LaAuGa2 (R-3m)

The starting structure is a calculated one from the Alexandria database (agm001992441).

How was it computed?
Our DFT code relaxed the cell in r2SCAN, with our DFT code's soft PAW datasets, plane waves to 500 eV, Gaussian smearing of 0.1 eV. A copy was also relaxed with the hybrid HSE06 (our DFT code).

Computing times, on virtual CPUs of a shared AMD EPYC server
Method | k-points | One run
r2SCAN (our DFT code) | 10×10×10 | 43 s on 1 CPU
LAK (VASP) | 10×10×10 | not given
HSE06 (our DFT code) | 8×8×8 | 59 s on 4 CPUs
HSE03 (our DFT code) | 8×8×8 | 33 s on 4 CPUs
One run is the wall time to compute the 4-atom cell from scratch, at fixed geometry with those k-points, plus any analysis of its bands, orbitals and charges, which differs between methods.

The plasma energy is the unscreened one, from the bands' slopes on the Fermi surface, which was sampled on a fine grid of its own, and not on the k-mesh. It is not the plasmon's energy, which is shifted by transitions between bands. Among metals that have been measured, Drude fits to optical data mostly come within 10% of such values for simple and noble metals. They are up to about 40% lower for transition metals and their compounds, and lower still for strongly correlated ones. The mean over directions is a root mean square. Spin-orbit coupling can matter with Au: in tests on metals with 5d elements, it lowered the plasma energy by 5% typically and 17% at most. The resistivity is only the part that phonons cause in a perfect, ordered crystal, by the Boltzmann equation with harmonic phonons and no thermal expansion. In tests, half of 74 compounds measured 1.1 to 2 times r2SCAN's value, or 1.2 to 2.1 times PBEsol's, in part from their defects. A quarter measured more, carbides often several times as much, and a few about a third less than was computed. Spin-orbit coupling is left out, and can matter with Au: in tests with Ta, W, Re, Ir and Pt, leaving it out put the resistivity 4 to 36% low. The mean over directions is the inverse of the mean conductivity, and is near a polycrystal's value. HSE06 tends to make a metal's bands too wide and its moments too large, so a GGA is often nearer to measurement.

What does the calculation predict?
Formation energy (eV/atom): r2SCAN gives −0.718, HSE06 gives −0.720
Volume per atom (Å³): r2SCAN gives 22.21, HSE06 gives 22.34
Resistivity from phonons at 300 K (mean over directions), in μΩ cm: r2SCAN gives 27.0
Drude plasma energy (mean over directions), in eV: r2SCAN gives 4.56

It has no band gap in r2SCAN. It has none in HSE06 or HSE03 either. VdW-DF2 in the program VASP disagrees on the volume per atom, giving 24.83 Å³.

What is known of its stability?
At 0 K, r2SCAN finds no imaginary vibration in a supercell of 256 atoms, though the machine-learned potential PET-OMAD-S finds it unstable, with imaginary vibration in a supercell of 32 atoms (down to 45i cm⁻¹).

Where are the atoms?
data_LaAuGa2
_symmetry_space_group_name_H-M 'R-3m'
_symmetry_Int_Tables_number 166
_cell_length_a 4.355
_cell_length_b 4.355
_cell_length_c 16.221
_cell_angle_alpha 90
_cell_angle_beta 90
_cell_angle_gamma 120
loop_
_atom_site_label
_atom_site_fract_x
_atom_site_fract_y
_atom_site_fract_z
Ga1 0 0 0.2152
La1 0 0 0
Au1 0 0 0.5